Orthorhombic AgInSn from first principles

This crystal was built from CuInSn (Cm; itself made from In by substitution) by replacing Cu by Ag.

PBEsol: plane-wave DFT, gave the structure
PET-OMat-S: machine-learned potential, relaxed for itself
r2SCAN: meta-GGA DFT, relaxed for itself

Computing times, on virtual CPUs of a shared Intel Xeon (Granite Rapids) server
Method | k-points | One run
PBEsol | 11×11×12 | 2.3 min on 1 CPU
r2SCAN | 11×11×12 | 2.1 min on 1 CPU
PET-OMat-S | n/a | under 1 s on 1 CPU
One run is the wall time to compute the 3-atom cell from scratch, at fixed geometry with those k-points, plus any analysis of its bands, orbitals and charges, which differs between methods.

The density of states is a broadened average over interpolated bands, and can be 20% or more from the value at the Fermi level itself. The Fermi velocity is from interpolated bands, which at times puts it 10 to 20% too low.

The crystal is orthorhombic, Amm2 (No. 38), with a = 3.002 Å, b = 3.472 Å, c = 12.910 Å. Its sites are Ag 2b (1/2, 0, 0.6654); In 2a (0, 0, 0.0192); Sn 2a (0, 0, 0.3154).

At 0 K, PET-OMat-S finds no imaginary vibration in a supercell of 48 atoms.

Property | Method and value
Formation energy (eV/atom) | PBEsol gives −0.006, PET-OMat-S gives 0.003, r2SCAN gives 0.058
Volume per atom (Å³) | PBEsol gives 22.43, PET-OMat-S gives 23.92, r2SCAN gives 23.07
Bulk modulus (GPa) | PET-OMat-S gives 46
Density of states at E_F (states/eV per atom) | PBEsol gives 0.36, r2SCAN gives 0.33
Mean Fermi velocity (10⁵ m/s) | PBEsol gives 11.1, r2SCAN gives 11.6

It has no band gap in PBEsol. With 15×15×17 k-points in place of 11×11×12, PBEsol gives a density of states at E_F of 0.40 states/eV per atom.